Relaxed structures: BAs

A uniaxial stress strained BAs along [110]. Positive strain is tensile. The atoms and the rest of the lattice relaxed, so that the only stress is the imposed one.

BAs (F-43m), relaxed in optB88-vdW (CP2K):
{"group": "F-43m", "cell": {"a": 4.833}, "sites": [["As", "4a", 0, 0, 0], ["B", "4c", 0.25, 0.25, 0.25]]}

BAs (F-43m), -0.75% uniaxial strain along [110], relaxed in PBEsol (VASP):
{"group": "Imm2", "cell": {"a": 3.353, "b": 3.379, "c": 4.787}, "sites": [["As", "2a", 0, 0, 0.0004], ["B", "2b", 0, 0.5, 0.2496]]}

BAs (F-43m), -0.75% uniaxial strain along [110], relaxed in r2SCAN (VASP):
{"group": "Imm2", "cell": {"a": 3.359, "b": 3.385, "c": 4.795}, "sites": [["As", "2a", 0, 0, 0.9997], ["B", "2b", 0, 0.5, 0.7503]]}

BAs (F-43m), -0.75% uniaxial strain along [110], relaxed in optB88-vdW (CP2K):
{"group": "Imm2", "cell": {"a": 3.392, "b": 3.418, "c": 4.841}, "sites": [["As", "2a", 0, 0, 0.9997], ["B", "2b", 0, 0.5, 0.7503]]}

BAs (F-43m), -1.5% uniaxial strain along [110], relaxed in PBEsol (VASP):
{"group": "Imm2", "cell": {"a": 3.328, "b": 3.379, "c": 4.796}, "sites": [["As", "2a", 0, 0, 0.9992], ["B", "2b", 0, 0.5, 0.7508]]}

BAs (F-43m), -1.5% uniaxial strain along [110], relaxed in r2SCAN (VASP):
{"group": "Imm2", "cell": {"a": 3.334, "b": 3.386, "c": 4.803}, "sites": [["As", "2a", 0, 0, 0.9993], ["B", "2b", 0, 0.5, 0.7507]]}

BAs (F-43m), -1.5% uniaxial strain along [110], relaxed in optB88-vdW (CP2K):
{"group": "Imm2", "cell": {"a": 3.366, "b": 3.419, "c": 4.849}, "sites": [["As", "2a", 0, 0, 0.9994], ["B", "2b", 0, 0.5, 0.7506]]}

BAs (F-43m), -2.25% uniaxial strain along [110], relaxed in PBEsol (VASP):
{"group": "Imm2", "cell": {"a": 3.302, "b": 3.38, "c": 4.805}, "sites": [["As", "2a", 0, 0, 0.0012], ["B", "2b", 0, 0.5, 0.2488]]}

BAs (F-43m), -2.25% uniaxial strain along [110], relaxed in r2SCAN (VASP):
{"group": "Imm2", "cell": {"a": 3.308, "b": 3.386, "c": 4.811}, "sites": [["As", "2a", 0, 0, 0.999], ["B", "2b", 0, 0.5, 0.751]]}

BAs (F-43m), -2.25% uniaxial strain along [110], relaxed in optB88-vdW (CP2K):
{"group": "Imm2", "cell": {"a": 3.341, "b": 3.419, "c": 4.857}, "sites": [["As", "2a", 0, 0, 0.0009], ["B", "2b", 0, 0.5, 0.2491]]}

BAs (F-43m), -2.25% uniaxial strain along [110], other dimensions held, relaxed in PBEsol (VASP):
{"group": "Imm2", "cell": {"a": 3.302, "b": 3.378, "c": 4.778}, "sites": [["As", "2a", 0, 0, 0.9988], ["B", "2b", 0, 0.5, 0.7512]]}

BAs (F-43m), -2.25% uniaxial strain along [110], other dimensions held, relaxed in r2SCAN (VASP):
{"group": "Imm2", "cell": {"a": 3.308, "b": 3.385, "c": 4.787}, "sites": [["As", "2a", 0, 0, 0.999], ["B", "2b", 0, 0.5, 0.751]]}

BAs (F-43m), -2.25% uniaxial strain along [110], other dimensions held, relaxed in optB88-vdW (CP2K):
{"group": "Imm2", "cell": {"a": 3.341, "b": 3.418, "c": 4.833}, "sites": [["As", "2a", 0, 0, 0.0009], ["B", "2b", 0, 0.5, 0.2491]]}
